Relaxed structures: LaYTa2O8

In LaYTa2O8, every La atom was replaced by Sc or Lu. Each began in the structure of LaYTa2O8, and the atoms and the lattice relaxed within its symmetry.

LaYTa2O8 (P2), relaxed in vdW-DF-cx (VASP):
{"group": "P2", "cell": {"a": 5.208, "b": 5.56, "c": 5.395, "beta": 96.93}, "sites": [["La", "1a", 0, 0.2333, 0], ["O", "2e", 0.2534, 0.0844, 0.3669], ["O", "2e", 0.2539, 0.9053, 0.8474], ["O", "2e", 0.27, 0.5679, 0.2477], ["O", "2e", 0.2761, 0.4421, 0.7413], ["Ta", "1c", 0.5, 0.6884, 0], ["Ta", "1d", 0.5, 0.3128, 0.5], ["Y", "1b", 0, 0.7662, 0.5]]}

LaYTa2O8 (P2), relaxed in r2SCAN+rVV10 (our DFT code):
{"group": "P2", "cell": {"a": 5.201, "b": 5.567, "c": 5.388, "beta": 96.62}, "sites": [["La", "1a", 0, 0.2331, 0], ["O", "2e", 0.2552, 0.0864, 0.367], ["O", "2e", 0.2558, 0.903, 0.8472], ["O", "2e", 0.2706, 0.5688, 0.247], ["O", "2e", 0.2776, 0.4416, 0.7405], ["Ta", "1c", 0.5, 0.6891, 0], ["Ta", "1d", 0.5, 0.312, 0.5], ["Y", "1b", 0, 0.7662, 0.5]]}

ScYTa2O8 (P2), relaxed in r2SCAN+rVV10 (our DFT code):
{"group": "P2", "cell": {"a": 4.972, "b": 5.612, "c": 5.174, "beta": 93.72}, "sites": [["O", "2e", 0.2402, 0.1108, 0.3382], ["O", "2e", 0.2421, 0.9013, 0.8586], ["O", "2e", 0.2664, 0.4062, 0.7893], ["O", "2e", 0.2964, 0.5901, 0.292], ["Sc", "1a", 0, 0.1948, 0], ["Ta", "1c", 0.5, 0.6847, 0], ["Ta", "1d", 0.5, 0.3141, 0.5], ["Y", "1b", 0, 0.7897, 0.5]]}

LuYTa2O8 (P2), relaxed in vdW-DF-cx (VASP):
{"group": "P2", "cell": {"a": 5.088, "b": 5.406, "c": 5.27, "beta": 96.55}, "sites": [["Lu", "1a", 0, 0.2334, 0], ["O", "2e", 0.2489, 0.0798, 0.3437], ["O", "2e", 0.2489, 0.9235, 0.8489], ["O", "2e", 0.2642, 0.437, 0.7435], ["O", "2e", 0.2664, 0.5607, 0.2419], ["Ta", "1c", 0.5, 0.6965, 0], ["Ta", "1d", 0.5, 0.3031, 0.5], ["Y", "1b", 0, 0.7652, 0.5]]}

LuYTa2O8 (P2), relaxed in r2SCAN+rVV10 (our DFT code):
{"group": "P2", "cell": {"a": 5.074, "b": 5.4, "c": 5.26, "beta": 96.31}, "sites": [["Lu", "1a", 0, 0.2336, 0], ["O", "2e", 0.2501, 0.0815, 0.343], ["O", "2e", 0.2501, 0.9222, 0.8488], ["O", "2e", 0.2645, 0.436, 0.7427], ["O", "2e", 0.2672, 0.5612, 0.2409], ["Ta", "1c", 0.5, 0.6976, 0], ["Ta", "1d", 0.5, 0.302, 0.5], ["Y", "1b", 0, 0.765, 0.5]]}

LuYTa2O8 (P2), relaxed in HSE06 (our DFT code):
{"group": "P2", "cell": {"a": 5.085, "b": 5.482, "c": 5.261, "beta": 96.19}, "sites": [["Lu", "1a", 0, 0.2268, 0], ["O", "2e", 0.2484, 0.912, 0.8519], ["O", "2e", 0.2485, 0.0907, 0.3473], ["O", "2e", 0.2691, 0.4301, 0.7538], ["O", "2e", 0.2734, 0.5686, 0.2534], ["Ta", "1c", 0.5, 0.692, 0], ["Ta", "1d", 0.5, 0.3081, 0.5], ["Y", "1b", 0, 0.7702, 0.5]]}

LuYTa2O8 (P2), held on the lattice of LaYTa2O8, relaxed in r2SCAN (our DFT code):
{"group": "P2", "cell": {"a": 5.213, "b": 5.603, "c": 5.399, "beta": 96.59}, "sites": [["Lu", "1a", 0, 0.2115, 0], ["O", "2e", 0.2439, 0.8973, 0.8604], ["O", "2e", 0.2446, 0.1065, 0.3535], ["O", "2e", 0.279, 0.4156, 0.7708], ["O", "2e", 0.2879, 0.5848, 0.2719], ["Ta", "1c", 0.5, 0.6818, 0], ["Ta", "1d", 0.5, 0.3185, 0.5], ["Y", "1b", 0, 0.78, 0.5]]}

LuYTa2O8 (P2), held on the lattice of LaYTa2O8, relaxed in PBEsol (our DFT code):
{"group": "P2", "cell": {"a": 5.194, "b": 5.554, "c": 5.376, "beta": 96.9}, "sites": [["Lu", "1a", 0, 0.2157, 0], ["O", "2e", 0.2435, 0.9022, 0.8594], ["O", "2e", 0.244, 0.1012, 0.3531], ["O", "2e", 0.276, 0.4202, 0.7655], ["O", "2e", 0.2834, 0.5801, 0.2664], ["Ta", "1c", 0.5, 0.6835, 0], ["Ta", "1d", 0.5, 0.3167, 0.5], ["Y", "1b", 0, 0.7767, 0.5]]}

LuYTa2O8 (P2), held on the lattice of LaYTa2O8, relaxed in r2SCAN+rVV10 (our DFT code):
{"group": "P2", "cell": {"a": 5.201, "b": 5.567, "c": 5.388, "beta": 96.62}, "sites": [["Lu", "1a", 0, 0.2167, 0], ["O", "2e", 0.245, 0.9018, 0.8588], ["O", "2e", 0.2456, 0.1019, 0.352], ["O", "2e", 0.2757, 0.4198, 0.7649], ["O", "2e", 0.2839, 0.5799, 0.2657], ["Ta", "1c", 0.5, 0.6848, 0], ["Ta", "1d", 0.5, 0.3155, 0.5], ["Y", "1b", 0, 0.7761, 0.5]]}

LuYTa2O8 (P2), held on the lattice of LaYTa2O8, relaxed in HSE06 (our DFT code):
{"group": "P2", "cell": {"a": 5.208, "b": 5.616, "c": 5.383, "beta": 96.62}, "sites": [["Lu", "1a", 0, 0.2076, 0], ["O", "2e", 0.2433, 0.8932, 0.8609], ["O", "2e", 0.2439, 0.1097, 0.3557], ["O", "2e", 0.2832, 0.413, 0.7757], ["O", "2e", 0.2903, 0.5879, 0.2767], ["Ta", "1c", 0.5, 0.6788, 0], ["Ta", "1d", 0.5, 0.3213, 0.5], ["Y", "1b", 0, 0.7845, 0.5]]}
